Relaxed structures: Ti2TaMoAl12

Shear strain was applied to Ti2TaMoAl12 between [110] and [001]. The strain is the decrease of the right angle between them, in hundredths of a radian. Only the atoms relaxed in the strained cells.

Ti2TaMoAl12 (P4/mmm), relaxed in r2SCAN (VASP):
{"group": "P4/mmm", "cell": {"a": 3.807, "c": 16.976}, "sites": [["Al", "1c", 0.5, 0.5, 0], ["Al", "1d", 0.5, 0.5, 0.5], ["Al", "2g", 0, 0, 0.2498], ["Al", "4i", 0, 0.5, 0.1248], ["Al", "4i", 0, 0.5, 0.3736], ["Mo", "1a", 0, 0, 0], ["Ta", "1b", 0, 0, 0.5], ["Ti", "2h", 0.5, 0.5, 0.2477]]}

Ti2TaMoAl12 (P4/mmm), +1.5% shear strain between [110] and [001], relaxed in r2SCAN (VASP):
{"group": "C2/m", "cell": {"a": 5.384, "b": 5.383, "c": 16.977, "beta": 90.86}, "sites": [["Al", "2b", 0, 0.5, 0], ["Al", "2d", 0, 0.5, 0.5], ["Al", "4i", 0.0004, 0, 0.7502], ["Al", "8j", 0.2494, 0.2495, 0.1248], ["Al", "8j", 0.2495, 0.2504, 0.3736], ["Mo", "2a", 0, 0, 0], ["Ta", "2c", 0, 0, 0.5], ["Ti", "4i", 0.0004, 0.5, 0.7523]]}

Ti2TaMoAl12 (P4/mmm), +1.5% shear strain between [110] and [001], relaxed in PBEsol (GPAW):
{"group": "C2/m", "cell": {"a": 5.382, "b": 5.382, "c": 16.991, "beta": 90.86}, "sites": [["Al", "2b", 0, 0.5, 0], ["Al", "2d", 0, 0.5, 0.5], ["Al", "4i", 0.0004, 0, 0.7504], ["Al", "8j", 0.2494, 0.2505, 0.3734], ["Al", "8j", 0.2495, 0.2495, 0.1247], ["Mo", "2a", 0, 0, 0], ["Ta", "2c", 0, 0, 0.5], ["Ti", "4i", 0.0004, 0.5, 0.7523]]}

Ti2TaMoAl12 (P4/mmm), +3% shear strain between [110] and [001], relaxed in r2SCAN (VASP):
{"group": "C2/m", "cell": {"a": 5.384, "b": 5.383, "c": 16.978, "beta": 91.72}, "sites": [["Al", "2b", 0, 0.5, 0], ["Al", "2d", 0, 0.5, 0.5], ["Al", "4i", 0.0008, 0, 0.7502], ["Al", "8j", 0.2489, 0.249, 0.1248], ["Al", "8j", 0.249, 0.2509, 0.3736], ["Mo", "2a", 0, 0, 0], ["Ta", "2c", 0, 0, 0.5], ["Ti", "4i", 0.0008, 0.5, 0.7523]]}

Ti2TaMoAl12 (P4/mmm), +3% shear strain between [110] and [001], relaxed in PBEsol (GPAW):
{"group": "C2/m", "cell": {"a": 5.382, "b": 5.382, "c": 16.992, "beta": 91.72}, "sites": [["Al", "2b", 0, 0.5, 0], ["Al", "2d", 0, 0.5, 0.5], ["Al", "4i", 0.0009, 0, 0.7504], ["Al", "8j", 0.2489, 0.2509, 0.3734], ["Al", "8j", 0.2489, 0.2489, 0.1247], ["Mo", "2a", 0, 0, 0], ["Ta", "2c", 0, 0, 0.5], ["Ti", "4i", 0.0009, 0.5, 0.7523]]}

Ti2TaMoAl12 (P4/mmm), +4.5% shear strain between [110] and [001], relaxed in r2SCAN (VASP):
{"group": "C2/m", "cell": {"a": 5.385, "b": 5.383, "c": 16.981, "beta": 92.58}, "sites": [["Al", "2b", 0, 0.5, 0], ["Al", "2d", 0, 0.5, 0.5], ["Al", "4i", 0.0012, 0, 0.7502], ["Al", "8j", 0.2484, 0.2485, 0.1248], ["Al", "8j", 0.2485, 0.2513, 0.3736], ["Mo", "2a", 0, 0, 0], ["Ta", "2c", 0, 0, 0.5], ["Ti", "4i", 0.0012, 0.5, 0.7523]]}

Ti2TaMoAl12 (P4/mmm), +4.5% shear strain between [110] and [001], relaxed in PBEsol (GPAW):
{"group": "C2/m", "cell": {"a": 5.383, "b": 5.382, "c": 16.995, "beta": 92.58}, "sites": [["Al", "2b", 0, 0.5, 0], ["Al", "2d", 0, 0.5, 0.5], ["Al", "4i", 0.0013, 0, 0.7504], ["Al", "8j", 0.2484, 0.2514, 0.3734], ["Al", "8j", 0.2484, 0.2484, 0.1247], ["Mo", "2a", 0, 0, 0], ["Ta", "2c", 0, 0, 0.5], ["Ti", "4i", 0.0013, 0.5, 0.7523]]}
